Computed properties of ZnCP2 (R-3m)

This crystal was built from ZnCN2 (R-3m) by replacing N by P.

How was it computed?
The geometry is from r2SCAN (our DFT code, 500 eV cutoff) under symmetry constraints. Single-point runs followed with RPA@r2SCAN (VASP). Values from PBEsol (GPAW) and LAK (VASP) follow a separate relaxation.

Computing times, on virtual CPUs of a shared AMD EPYC server
Method | k-points | One run
r2SCAN (our DFT code) | 11×11×11 | 30 s on 1 CPU
r2SCAN (VASP) | 11×11×11 | not given
PBEsol (GPAW) | 11×11×11 | not given
TASK (VASP) | 11×11×11 | not given
LAK (VASP) | 11×11×11 | not given
HSE06 (our DFT code) | 6×6×6 | 38 s on 1 CPU
HISS (our DFT code) | 6×6×6 | 39 s on 1 CPU
RPA@r2SCAN (VASP) | n/a | not given
One run is the wall time to compute the 4-atom cell from scratch, at fixed geometry with those k-points, plus any analysis of its bands, orbitals and charges, which differs between methods. The RPA's time for a cell covers about twenty starts of its program, on the primitive cell and several k-meshes, which count as one run.

The formation energy's elemental references include diamond-cubic C and orthorhombic P. The RPA's numerical error is about 5 meV per atom in a crystal with a clear gap and 15 in one without, or at times three times that, so it doesn't resolve smaller differences. The Fermi velocity is from interpolated bands, which at times puts it 10 to 20% too low. The density of states is a broadened average over interpolated bands, and can be 20% or more from the value at the Fermi level itself.

What does the calculation predict?
Formation energy (eV/atom): r2SCAN gives 0.502, PBEsol gives 0.583, RPA@r2SCAN gives 0.589, LAK gives 0.478
Volume per atom (Å³): r2SCAN gives 18.37, PBEsol gives 17.82, LAK gives 19.38
Density of states at E_F (states/eV per atom): r2SCAN gives 0.36, PBEsol gives 0.39, LAK gives 0.32
Mean Fermi velocity (10⁵ m/s): r2SCAN gives 7.0, PBEsol gives 7.1, LAK gives 6.8

It has no band gap in r2SCAN, and the states at the Fermi level are mainly P p and C p.

What is known of its stability?
In r2SCAN it is unstable against its elements.

Where are the atoms?
data_ZnCP2
_symmetry_space_group_name_H-M 'R-3m'
_symmetry_Int_Tables_number 166
_cell_length_a 3.864
_cell_length_b 3.864
_cell_length_c 17.044
_cell_angle_alpha 90
_cell_angle_beta 90
_cell_angle_gamma 120
loop_
_atom_site_label
_atom_site_fract_x
_atom_site_fract_y
_atom_site_fract_z
C1 0 0 0.5
P1 0 0 0.4041
Zn1 0 0 0